Relaxed structures: InS

Biaxial strain was applied to InS in the (010) plane. Positive strain is tensile. The atoms and the rest of the lattice relaxed, so that the only stress is the imposed one.

InS (Pnnm), -1.5% biaxial strain in the (010) plane, relaxed in r2SCAN (our DFT code):
{"group": "Pnnm", "cell": {"a": 4.637, "b": 10.715, "c": 3.904}, "sites": [["In", "4g", 0.1234, 0.119, 0], ["S", "4g", 0.0314, 0.6547, 0]]}

InS (Pnnm), -1.5% biaxial strain in the (010) plane, relaxed in PBEsol (our DFT code) (doubtful: it relaxed to a cell whose proportions differ from the given one's by over 8%):
{"group": "Pnnm", "cell": {"a": 4.311, "b": 10.764, "c": 3.891}, "sites": [["In", "4g", 0.1139, 0.1202, 0], ["S", "4g", 0.0024, 0.6502, 0]]}

InS (Pnnm), -1.5% biaxial strain in the (010) plane, relaxed in LDA (VASP) (doubtful: it relaxed to a cell whose proportions differ from the given one's by over 8%):
{"group": "Pnnm", "cell": {"a": 4.212, "b": 10.707, "c": 3.863}, "sites": [["In", "4g", 0.1071, 0.1206, 0], ["S", "4g", 0.0016, 0.3508, 0]]}

InS (Pnnm), -3% biaxial strain in the (010) plane, relaxed in r2SCAN (our DFT code):
{"group": "Pnnm", "cell": {"a": 4.566, "b": 10.784, "c": 3.844}, "sites": [["In", "4g", 0.1211, 0.1188, 0], ["S", "4g", 0.0219, 0.6543, 0]]}

InS (Pnnm), -3% biaxial strain in the (010) plane, relaxed in PBEsol (our DFT code) (doubtful: it relaxed to a cell whose proportions differ from the given one's by over 8%):
{"group": "Pnnm", "cell": {"a": 4.245, "b": 10.866, "c": 3.832}, "sites": [["In", "4g", 0.1046, 0.1205, 0], ["S", "4g", 0.0036, 0.3497, 0]]}

InS (Pnnm), -3% biaxial strain in the (010) plane, relaxed in LDA (VASP) (doubtful: it relaxed to a cell whose proportions differ from the given one's by over 8%):
{"group": "Pnnm", "cell": {"a": 4.148, "b": 10.819, "c": 3.804}, "sites": [["In", "4g", 0.0952, 0.121, 0], ["S", "4g", 0.0064, 0.3505, 0]]}

InS (Pnnm), -4.5% biaxial strain in the (010) plane, relaxed in r2SCAN (our DFT code):
{"group": "Pnnm", "cell": {"a": 4.496, "b": 10.864, "c": 3.785}, "sites": [["In", "4g", 0.1166, 0.1189, 0], ["S", "4g", 0.0133, 0.6539, 0]]}

InS (Pnnm), -4.5% biaxial strain in the (010) plane, relaxed in PBEsol (our DFT code) (doubtful: it relaxed to a cell whose proportions differ from the given one's by over 8%):
{"group": "Pnnm", "cell": {"a": 4.179, "b": 10.992, "c": 3.773}, "sites": [["In", "4g", 0.091, 0.1209, 0], ["S", "4g", 0.0077, 0.3492, 0]]}

InS (Pnnm), -4.5% biaxial strain in the (010) plane, relaxed in LDA (VASP) (doubtful: it relaxed to a cell whose proportions differ from the given one's by over 8%):
{"group": "Pnnm", "cell": {"a": 4.084, "b": 10.958, "c": 3.745}, "sites": [["In", "4g", 0.0771, 0.1214, 0], ["S", "4g", 0.0086, 0.3498, 0]]}

InS (Pnnm), -4.5% biaxial strain in the (010) plane, other dimensions held, relaxed in r2SCAN (our DFT code):
{"group": "Pnnm", "cell": {"a": 4.496, "b": 10.657, "c": 3.785}, "sites": [["In", "4g", 0.1233, 0.1185, 0], ["S", "4g", 0.0069, 0.6519, 0]]}

InS (Pnnm), -4.5% biaxial strain in the (010) plane, other dimensions held, relaxed in PBEsol (our DFT code):
{"group": "Pnnm", "cell": {"a": 4.179, "b": 10.681, "c": 3.773}, "sites": [["In", "4g", 0.1024, 0.121, 0], ["S", "4g", 0.016, 0.3528, 0]]}

InS (Pnnm), -4.5% biaxial strain in the (010) plane, other dimensions held, relaxed in LDA (VASP) (doubtful: it relaxed to a cell whose proportions differ from the given one's by over 8%):
{"group": "Pnnm", "cell": {"a": 4.084, "b": 10.613, "c": 3.745}, "sites": [["In", "4g", 0.0913, 0.1217, 0], ["S", "4g", 0.0175, 0.354, 0]]}
